Computed properties of Ag3CuIn2 (Amm2)

The starting structure is that of Ag (P6_3/mmc), with 1/6 of the Ag replaced by Cu and 1/3 of the Ag replaced by In in one ordered arrangement.

VASP relaxed the cell in PBEsol, with PBE PAW potentials (Cu, Ag, In_d), a 500 eV cutoff, Gaussian smearing of 0.1 eV. A copy was also relaxed with the machine-learned potential SevenNet-l3i5.

Computing times, on virtual CPUs of a shared Intel Xeon server
Method | k-points | One run
PBEsol (VASP) | 12×8×12 | 3.1 min on 2 CPUs
r2SCAN (VASP) | 12×8×12 | 5.5 min on 6 CPUs
OFR2 (VASP) | 12×8×12 | 4.1 min on 6 CPUs
SevenNet-l3i5 | n/a | under 1 s on 1 CPU
One run is the wall time to compute the 6-atom cell from scratch, at fixed geometry with those k-points, plus any analysis of its bands, orbitals and charges, which differs between methods.

The density of states is a broadened average over interpolated bands, and can be 20% or more from the value at the Fermi level itself.

Property | PBEsol | SevenNet-l3i5
Formation energy (eV/atom) | −0.019 | −0.010
Volume per atom (Å³) | 17.41 | 18.56
Bulk modulus (GPa) | n/a | 81
Density of states at E_F (states/eV per atom) | 0.27 | n/a

It has no band gap in PBEsol.

At 0 K, SevenNet-l3i5 finds no imaginary vibration in a supercell of 48 atoms.

The crystal is orthorhombic (Amm2). Its primitive cell in JSON:
{"lattice_angstrom": [[0.0, -3.1058, 0.0], [4.5769, 0.0, 0.0], [0.0, 1.5529, 7.3488]], "species": ["Cu", "Ag", "Ag", "Ag", "In", "In"], "fractional": [[0.2259, 0.0, 0.4518], [0.885, 0.0, 0.7699], [0.4434, 0.5, 0.8868], [0.1108, 0.5, 0.2215], [0.7728, 0.5, 0.5455], [0.5622, 0.0, 0.1244]]}